HfNbCr4 (F-43m)

The starting structure is a calculated one, made by putting other elements into a structure from the Materials Project or the Crystallography Open Database and relaxing it with the learned potential PET-OMat.

Method
Our DFT code relaxed the cell in r2SCAN, with our DFT code's soft PAW datasets, plane waves to 500 eV, Gaussian smearing of 0.1 eV. A copy was also relaxed with the hybrid HSE06 (our DFT code) and PBEsol (our DFT code).

Computing times, on virtual CPUs of a shared AMD EPYC server
Method | k-points | One run
r2SCAN (our DFT code) | 10×10×10 | 46 s on 1 CPU
r2SCAN (VASP) | 10×10×10 | not given
PBEsol (our DFT code) | 10×10×10 | 30 s on 1 CPU
TM (VASP) | 10×10×10 | not given
r2SCAN (our DFT code, second run) | 10×10×10 | 31 s on 1 CPU
HSE06 (our DFT code) | 10×10×10 | 41 s on 12 CPUs
RPA@r2SCAN (VASP) | n/a | not given
PBEsol+DMFT (w2dynamics) | 16×16×16 | not given
One run is the wall time to compute the 6-atom cell from scratch, at fixed geometry with those k-points, plus any analysis of its bands, orbitals and charges, which differs between methods. The RPA's time for a cell covers about twenty starts of its program, on the primitive cell and several k-meshes, which count as one run. DMFT's k-points and times are for primitive cells, which can have fewer atoms, and one run covers its bands and all the iterations of its loop.

The properties listed below are for a state with no moment on Cr. HSE06 tends to make a metal's bands too wide and its moments too large, so a GGA is often nearer to measurement. The density of states is a broadened average over interpolated bands, and can be 20% or more from the value at the Fermi level itself. The k-mesh alone can make changes of about 3% in the density of states, so its trend here is hardly resolved.

Properties
Property | Method and value
Formation energy (eV/atom) | r2SCAN gives 0.100, HSE06 gives 0.664, PBEsol gives −0.089
Volume per atom (Å³) | r2SCAN gives 14.17, HSE06 gives 13.95, PBEsol gives 13.90
Bulk modulus (GPa) | PBEsol gives 226
Density of states within 0.4 eV of E_F (states/eV per atom) | r2SCAN gives 0.66, HSE06 gives 0.41, PBEsol gives 0.77
Shear modulus (GPa) | PBEsol gives 82
Debye temperature from elasticity (K) | PBEsol gives 407

It has no band gap in r2SCAN, and the states at the Fermi level are mainly Cr d. It has none in HSE06 either. Dynamical mean-field theory (PBEsol+DMFT in w2dynamics; U = 4.5 eV and J = 0.7 eV on Cr d; U = 3 eV and J = 0.48 eV on Nb d) describes the paramagnet at 600 K. Such results depend on U and J. The paramagnet is a Fermi liquid. It has a mass enhancement of 1.2 and no large unscreened d moment.

Stability
At 0 K, PBEsol finds no imaginary vibration at the zone centre. In r2SCAN it is unstable against its elements. The RPA's numerical error is about 5 meV per atom in a crystal with a clear gap and 15 in one without, or at times three times that, so it doesn't resolve smaller differences. Its formation energies count from magnetic elements whose own energies can be 0.1 to 0.2 eV per atom off. In RPA@r2SCAN (VASP), at the r2SCAN geometry, this crystal's formation energy from the elements is −0.114 eV/atom.

Structure
The crystal is cubic (F-43m). Its primitive cell in POSCAR format:
HfNbCr4
1.0
0 3.4901 3.4901
3.4901 0 3.4901
3.4901 3.4901 0
Cr Nb Hf
4 1 1
Direct
0.3752 0.8744 0.3752
0.3752 0.3752 0.8744
0.3752 0.3752 0.3752
0.8744 0.3752 0.3752
0.75 0.75 0.75
0 0 0